Relaxed structures: GeSi5N8

In GeSi5N8, one N atom in 16 (site 5 of 8) was replaced by C, O or S. All runs used one cell of 28 atoms, in which the atoms and the lattice relaxed.

C substituting for N (site 5 of 8) in GeSi5N8 (Pm), 1 in 16, spin-polarized, relaxed in PBEsol (VASP):
28
Lattice="0 -5.9141 0 -3.888 0 6.6576 -3.8757 -2.9571 -6.6503" pbc="T T T"
N -4.965 -7.393 -4.556
N -4.971 -4.436 -4.529
Ge -4.105 -5.916 -3.965
Ge -4.105 -2.956 -3.965
N -3.891 -5.944 -2.152
N -3.891 -2.927 -2.152
C -1.39 -4.436 -2.004
N -1.391 -1.479 -1.962
Si -2.27 -5.951 -1.521
Si -2.27 -2.92 -1.521
Si -5.298 -5.915 -1.137
Si -5.298 -2.956 -1.137
N -5.34 -7.393 -0.184
N -5.334 -4.436 -0.194
N -2.503 -5.929 0.211
N -2.503 -2.942 0.211
Si -2.51 -4.436 1.115
Si -2.529 -1.479 1.164
Si -5.464 -4.436 1.549
Si -5.474 -7.393 1.557
N -6.275 -5.909 2.015
N -6.275 -2.962 2.015
N -3.856 -4.436 2.195
N -3.883 -1.479 2.248
Si -3.608 -4.436 3.915
Si -3.671 -1.479 3.984
N -2.813 -5.922 4.449
N -2.813 -2.949 4.449

O substituting for N (site 5 of 8) in GeSi5N8 (Pm), 1 in 16, spin-polarized, relaxed in PBEsol (VASP):
28
Lattice="0 -5.9021 0 -3.8541 0 6.6657 -3.8877 -2.9511 -6.6851" pbc="T T T"
N -4.99 -7.378 -4.551
N -4.99 -4.427 -4.555
Ge -4.112 -5.9 -3.992
Ge -4.112 -2.953 -3.992
N -3.873 -5.915 -2.177
N -3.873 -2.938 -2.177
O -1.367 -4.427 -1.987
N -1.373 -1.476 -1.988
Si -2.275 -5.969 -1.525
Si -2.275 -2.884 -1.525
Si -5.286 -5.907 -1.166
Si -5.286 -2.946 -1.166
N -5.314 -7.378 -0.207
N -5.318 -4.427 -0.22
N -2.473 -5.902 0.199
N -2.473 -2.951 0.199
Si -2.504 -4.427 1.134
Si -2.512 -1.476 1.142
Si -5.453 -7.378 1.534
Si -5.46 -4.427 1.517
N -6.257 -5.899 1.988
N -6.257 -2.954 1.988
N -3.864 -4.427 2.214
N -3.862 -1.476 2.229
Si -3.58 -4.427 3.923
Si -3.631 -1.476 3.955
N -2.81 -5.903 4.467
N -2.81 -2.951 4.467

S substituting for N (site 5 of 8) in GeSi5N8 (Pm), 1 in 16, relaxed in PBEsol (VASP):
28
Lattice="0 -6.0037 0 -3.9316 0 6.8152 -3.7953 -3.0019 -6.736" pbc="T T T"
N -4.936 -4.503 -4.497
Ge -4.095 -6.006 -3.945
Ge -4.095 -2.999 -3.945
N -3.824 -6.019 -2.117
N -3.824 -2.986 -2.117
N -1.326 -1.501 -1.936
S -0.988 -4.503 -1.752
Si -2.258 -6.121 -1.427
Si -2.258 -2.884 -1.427
Si -5.255 -5.995 -1.112
Si -5.255 -3.011 -1.112
N -5.337 -7.505 -0.173
N -5.359 -4.503 -0.175
N -2.51 -6.069 0.285
N -2.51 -2.937 0.285
Si -2.615 -4.503 1.05
Si -2.569 -1.501 1.281
Si -5.529 -7.505 1.579
Si -5.57 -4.503 1.569
N -6.361 -6.018 2.024
N -6.361 -2.987 2.024
N -3.943 -4.503 2.159
N -3.954 -1.501 2.326
N -1.451 -4.503 2.447
Si -3.042 -4.503 3.626
Si -3.676 -1.501 4.052
N -2.741 -6.058 4.435
N -2.741 -2.948 4.435
